Crystal record: La2GaScO6 (P4/mmm)

This crystal was modelled from La2GaAlO6 (P4/mmm; itself made from LaAlO3 by substitution) by replacing Al by Sc.

The geometry is from LDA (VASP, 520 eV cutoff) under symmetry constraints. Values from the machine-learned potential MACE-MPA-0 follow a separate relaxation.

Computing times, on virtual CPUs of a shared server
Method | k-points | One run
LDA (VASP) | 6×6×3 | 2 min on 1 CPU
MACE-MPA-0 | n/a | under 1 s on 1 CPU
One run is the wall time to compute the 10-atom cell from scratch, at fixed geometry with those k-points, plus any analysis of its bands, orbitals and charges, which differs between methods.

A machine-learned potential finds that this structure, once disturbed, distorts and gains at least 130 meV per atom.

Tetragonal, P4/mmm (No. 123), with a = 3.937 Å, c = 7.754 Å
O 2f (0, 1/2, 0), 2g (0, 0, 0.241), 2e (0, 1/2, 1/2)
Sc 1b (0, 0, 1/2)
Ga 1a (0, 0, 0)
La 2h (1/2, 1/2, 0.244)

Sc has 6 O at 1.97 to 2.01 Å; Ga has 6 O at 1.87 to 1.97 Å.

At 0 K, LDA finds it unstable, with imaginary vibration at the zone centre (down to 122i cm⁻¹).

Property | LDA | MACE-MPA-0
Band gap (eV) | 2.81 | n/a
Formation energy (eV/atom) | −3.408 | −3.131
Volume per atom (Å³) | 12.02 | 12.74
Harmonic-mean electron mass (m_e) | 0.585 | n/a
Highest TO phonon at Γ (cm⁻¹) | 768 | 711

In LDA the gap is direct; the valence edge is mainly O p; the conduction edge is mainly La d.